Th2Sn3Bi3 (R-3m)

This crystal was modelled from ThSn3 (Pm-3m) by making a 1 + 1 superlattice of Sn and Bi (111) planes.

The geometry is from r2SCAN (our DFT code, 500 eV cutoff) under symmetry constraints. Single-point runs followed with LDA (VASP). Values from PBEsol (our DFT code) and the machine-learned potential PET-OMat-S follow a separate relaxation.

Computing times, on virtual CPUs of a shared Intel Xeon (Granite Rapids) server
Method | k-points | One run
r2SCAN (our DFT code) | 8×8×8 | 2.7 min on 2 CPUs
r2SCAN (VASP) | 8×8×8 | not given
PBEsol (our DFT code) | 8×8×8 | 2.6 min on 1 CPU
LDA (VASP) | 8×8×8 | not given
SCAN (VASP) | 8×8×8 | not given
PET-OMat-S | n/a | under 1 s on 1 CPU
One run is the wall time to compute the 8-atom cell from scratch, at fixed geometry with those k-points, plus any analysis of its bands, orbitals and charges, which differs between methods.

The density of states is a broadened average over interpolated bands, and can be 20% or more from the value at the Fermi level itself.

Property | r2SCAN | PBEsol | PET-OMat-S | LDA
Formation energy (eV/atom) | −0.376 | −0.446 | −0.360 | n/a
Volume per atom (Å³) | 28.59 | 27.53 | 29.10 | n/a
Bulk modulus (GPa) | n/a | n/a | 61 | n/a
Density of states within 0.4 eV of E_F (states/eV per atom) | 0.56 | 0.59 | n/a | 0.61

It has no band gap in r2SCAN.

At 0 K, PBEsol finds no imaginary vibration at the zone centre.

data_Th2Sn3Bi3
_symmetry_space_group_name_H-M 'R-3m'
_symmetry_Int_Tables_number 166
_cell_length_a 6.856
_cell_length_b 6.856
_cell_length_c 16.854
_cell_angle_alpha 90
_cell_angle_beta 90
_cell_angle_gamma 120
loop_
_atom_site_label
_atom_site_fract_x
_atom_site_fract_y
_atom_site_fract_z
Bi1 0 0.5 0
Sn1 0 0.5 0.5
Th1 0 0 0
Th2 0 0 0.5